BiCo3F12 (Im-3m)

The starting structure is that of Cu3SbF12 (Im-3m), with Cu replaced by Co, and Sb replaced by Bi.

Method
VASP relaxed the atoms and the lattice in PBE+U, with PBE PAW potentials (F, Co, Bi), a 520 eV cutoff, Gaussian smearing of 0.05 eV, U = 3.32 eV on Co d and 4×4×4 k-points along the computed cell's own vectors. r2SCAN was run once at that geometry, with no U, from the same starting spins. The spins are collinear and spin–orbit coupling is left out, so no moment has an orbital part. An atom's moment is the part within a sphere round it, so the atoms' moments needn't add up to the cell's. In a test, such moments on V to Ni lay typically 0.2 to 0.4 μB from measured ordered moments. In a test, a search of spin orders like the one below ended with antiparallel spins for three in four known antiferromagnets, and with parallel ones for seven in eight ferromagnets.

Computing times, on virtual CPUs of a shared Intel Xeon server
Method | k-points | Work | Runs | Total CPU time
PBE+U (VASP) | 4×4×4 | 1 cell of 16 atoms, relaxed | 14 | 5.5 h
r2SCAN (VASP) | 4×4×4 | 1 cell of 16 atoms, fixed geometry | 1 | 67 min
A total includes any relaxation, mostly from another method's geometry, and further runs for band edges, spin states, other properties or references, whose cells and meshes can differ.

A machine-learned potential finds that the relaxed structure, once disturbed, distorts and gains about 18 meV per atom or more. The PBE+U formation energy is against the pure elements, each relaxed by the same method but with no U on Co. It includes the fitted corrections of Wang et al. (2021) that the Materials Project uses: −0.462 eV for each F and −1.638 eV for each Co. In a test on known compounds, such values lay typically 0.05 eV per atom from measured enthalpies, and over 0.18 in one case of ten. It doesn't show whether the crystal is stable against other compounds.

Structure
The crystal is cubic (Im-3m). Its 16-atom cell in extended XYZ format, in Å:
16
Lattice="-4.037 4.037 4.037 4.037 -4.037 4.037 4.037 4.037 -4.037" pbc="T T T"
F 4.037 2.019 0
F 0 0 2.211
F 5.863 0 0
F 2.211 0 0
F 0 2.211 0
F 0 0 5.863
F 0 5.863 0
F 0 2.019 4.037
F 2.019 0 4.037
F 2.019 4.037 0
F 0 4.037 2.019
F 4.037 0 2.019
Co 0 0 4.037
Co 4.037 0 0
Co 0 4.037 0
Bi 0 0 0

Spin moments in μB, in the same order of atoms:
PBE+U: 0.16 0.12 0.12 0.12 −0.11 0.12 −0.11 0.16 0.00 0.00 0.00 0.00 3.27 3.27 −3.23 0.03
r2SCAN: 0.18 0.13 0.13 0.13 −0.12 0.13 −0.12 0.18 0.00 0.00 0.00 0.00 3.24 3.24 −3.19 0.03

Results
Property | Method and value
Net spin moment of the 16-atom cell | PBE+U gives 4.00 μB, r2SCAN gives 4.01 μB
Formation energy | PBE+U gives −2.282 eV/atom
Volume | PBE+U gives 16.45 Å³ per atom

In PBE+U the state given has antiparallel spins that don't cancel, and a gap at the computed k-points. Its spins started with sizes of 4 μB on Co. The crystal was first relaxed from a start with parallel spins, and one other pattern of signs was then tried at that geometry. That lay 86 meV per atom of Co below the first state, so it was relaxed in its turn and is the one given. The first had parallel spins, with a net moment of 12.00 μB for this cell. An order that wasn't tried may lie lower. The relaxation kept the symmetry of the atoms and their starting spins. Any distortions of under 0.02 Å were then averaged out.